Crystal record: Hg4SSe2Te (C2)

Hg4SSe2Te was derived from Cd4SSe2Te (P-4m2; itself made from CdSe by substitution) by replacing Cd by Hg, then rearranging the Se and Te atoms into a pattern of space group C2.

How was it computed?
The geometry is from r2SCAN (VASP, 450 eV cutoff) under symmetry constraints. Single-point runs followed with the hybrid revPBE0 (VASP). Values from PBEsol (VASP) follow a separate relaxation.

Computing times, on virtual CPUs of a shared Intel Xeon server
Method | k-points | One run
r2SCAN (VASP) | 4×4×4 | not given
r2SCAN (GPAW) | 4×4×4 | 45 min on 8 CPUs
PBEsol (VASP) | 4×4×4 | not given
SCAN+rVV10 (VASP) | 4×4×4 | not given
HSE06 (VASP) | 2×2×2 | not given
revPBE0 (VASP) | 2×2×2 | not given
One run is the wall time to compute the 16-atom cell from scratch, at fixed geometry with those k-points, plus any analysis of its bands, orbitals and charges, which differs between methods.

Spin-orbit coupling is left out of the properties listed below, though the crystal holds Hg and Te. The formation energy's elemental references include the S8 molecule. revPBE0 is a global hybrid on revPBE. revPBE0 typically makes a semiconductor's gap 0.6 eV too wide.

Where are the atoms?
The crystal is monoclinic (C2). Its primitive cell in POSCAR format:
Hg4SSe2Te
1.0
0 -4.4139 4.4123
0 -4.4064 -4.4048
12.3883 4.4102 -0.0037
S Se Te Hg
2 4 2 8
Direct
0.2434 0.2434 0.4868
0.7517 0.7517 0.5034
0.1336 0.6336 0.2673
0.6274 0.1274 0.2547
0.369 0.869 0.7379
0.0025 0.0025 0.0051
0.8704 0.3704 0.7407
0.5021 0.5021 0.0041
0.0735 0.0605 0.6071
0.5336 0.5467 0.6071
0.4644 0.9385 0.3841
0.9197 0.4456 0.3841
0.837 0.8168 0.1371
0.3 0.3202 0.1371
0.6847 0.1643 0.8718
0.1871 0.7075 0.8718

What does the calculation predict?
Property | Method and value
Band gap (eV) | r2SCAN gives 0.00, revPBE0 gives 0.27, PBEsol gives 0.00
Formation energy (eV/atom) | r2SCAN gives −0.206, PBEsol gives −0.169
Volume per atom (Å³) | r2SCAN gives 30.11, PBEsol gives 29.39

It has no band gap in r2SCAN. In GPAW, r2SCAN gives a formation energy of −0.252 eV/atom.

What is known of its stability?
At 0 K, the machine-learned potential PET-OMAD-S finds a vibration that is very soft or unstable.